Relaxed structures: Y6PdIn2

In Y6PdIn2, every Y atom was replaced by Dy or Lu. Each began in the structure of Y6PdIn2, and the atoms and the lattice relaxed within its symmetry.

Lu6PdIn2 (P-62m), relaxed in PBEsol (VASP):
{"group": "P-62m", "cell": {"a": 8.478, "c": 3.604}, "sites": [["In", "2d", "1/3", "2/3", 0.5], ["Lu", "3f", 0, 0.3887, 0], ["Lu", "3g", 0, 0.7465, 0.5], ["Pd", "1a", 0, 0, 0]]}

Lu6PdIn2 (P-62m), held on the lattice of Y6PdIn2, relaxed in r2SCAN (VASP):
{"group": "P-62m", "cell": {"a": 8.766, "c": 3.83}, "sites": [["In", "2d", "1/3", "2/3", 0.5], ["Lu", "3f", 0, 0.3904, 0], ["Lu", "3g", 0, 0.7541, 0.5], ["Pd", "1a", 0, 0, 0]]}

Lu6PdIn2 (P-62m), held on the lattice of Y6PdIn2, relaxed in PBEsol (VASP):
{"group": "P-62m", "cell": {"a": 8.663, "c": 3.721}, "sites": [["In", "2d", "1/3", "2/3", 0.5], ["Lu", "3f", 0, 0.3901, 0], ["Lu", "3g", 0, 0.7521, 0.5], ["Pd", "1a", 0, 0, 0]]}
